Relaxed structures: Ba2H3NO6

Biaxial strain was applied to Ba2H3NO6 in the (0001) plane. Positive strain is tensile. The atoms and the rest of the lattice relaxed, so that the only stress is the imposed one.

Ba2H3NO6 (P-62m), relaxed in WC (SIESTA):
{"group": "P-62m", "cell": {"a": 6.868, "c": 3.746}, "sites": [["Ba", "2c", "1/3", "2/3", 0], ["H", "3g", 0, 0.3041, 0.5], ["N", "1a", 0, 0, 0], ["O", "3f", 0, 0.8142, 0], ["O", "3g", 0, 0.4483, 0.5]]}

Ba2H3NO6 (P-62m), +1.2% biaxial strain in the (0001) plane, relaxed in PBEsol (VASP):
{"group": "P-62m", "cell": {"a": 6.974, "c": 3.73}, "sites": [["Ba", "2c", "1/3", "2/3", 0], ["H", "3g", 0, 0.3095, 0.5], ["N", "1a", 0, 0, 0], ["O", "3f", 0, 0.8188, 0], ["O", "3g", 0, 0.45, 0.5]]}

Ba2H3NO6 (P-62m), +1.2% biaxial strain in the (0001) plane, relaxed in WC (SIESTA):
{"group": "P-62m", "cell": {"a": 6.95, "c": 3.716}, "sites": [["Ba", "2c", "1/3", "2/3", 0], ["H", "3g", 0, 0.3069, 0.5], ["N", "1a", 0, 0, 0], ["O", "3f", 0, 0.8163, 0], ["O", "3g", 0, 0.4495, 0.5]]}

Ba2H3NO6 (P-62m), +2.4% biaxial strain in the (0001) plane, relaxed in PBEsol (VASP):
{"group": "P-62m", "cell": {"a": 7.057, "c": 3.704}, "sites": [["Ba", "2c", "1/3", "2/3", 0], ["H", "3g", 0, 0.312, 0.5], ["N", "1a", 0, 0, 0], ["O", "3f", 0, 0.8208, 0], ["O", "3g", 0, 0.451, 0.5]]}

Ba2H3NO6 (P-62m), +2.4% biaxial strain in the (0001) plane, relaxed in WC (SIESTA):
{"group": "P-62m", "cell": {"a": 7.033, "c": 3.688}, "sites": [["Ba", "2c", "1/3", "2/3", 0], ["H", "3g", 0, 0.3092, 0.5], ["N", "1a", 0, 0, 0], ["O", "3f", 0, 0.8183, 0], ["O", "3g", 0, 0.4502, 0.5]]}

Ba2H3NO6 (P-62m), +3.6% biaxial strain in the (0001) plane, relaxed in PBEsol (VASP):
{"group": "P-62m", "cell": {"a": 7.14, "c": 3.679}, "sites": [["Ba", "2c", "1/3", "2/3", 0], ["H", "3g", 0, 0.3145, 0.5], ["N", "1a", 0, 0, 0], ["O", "3f", 0, 0.8227, 0], ["O", "3g", 0, 0.4519, 0.5]]}

Ba2H3NO6 (P-62m), +3.6% biaxial strain in the (0001) plane, relaxed in WC (SIESTA):
{"group": "P-62m", "cell": {"a": 7.115, "c": 3.663}, "sites": [["Ba", "2c", "1/3", "2/3", 0], ["H", "3g", 0, 0.3118, 0.5], ["N", "1a", 0, 0, 0], ["O", "3f", 0, 0.8202, 0], ["O", "3g", 0, 0.4513, 0.5]]}

Ba2H3NO6 (P-62m), +3.6% biaxial strain in the (0001) plane, other dimensions held, relaxed in PBEsol (VASP):
{"group": "P-62m", "cell": {"a": 7.14, "c": 3.758}, "sites": [["Ba", "2c", "1/3", "2/3", 0], ["H", "3g", 0, 0.3161, 0.5], ["N", "1a", 0, 0, 0], ["O", "3f", 0, 0.8227, 0], ["O", "3g", 0, 0.4536, 0.5]]}

Ba2H3NO6 (P-62m), +3.6% biaxial strain in the (0001) plane, other dimensions held, relaxed in WC (SIESTA):
{"group": "P-62m", "cell": {"a": 7.115, "c": 3.746}, "sites": [["Ba", "2c", "1/3", "2/3", 0], ["H", "3g", 0, 0.3135, 0.5], ["N", "1a", 0, 0, 0], ["O", "3f", 0, 0.8202, 0], ["O", "3g", 0, 0.4531, 0.5]]}
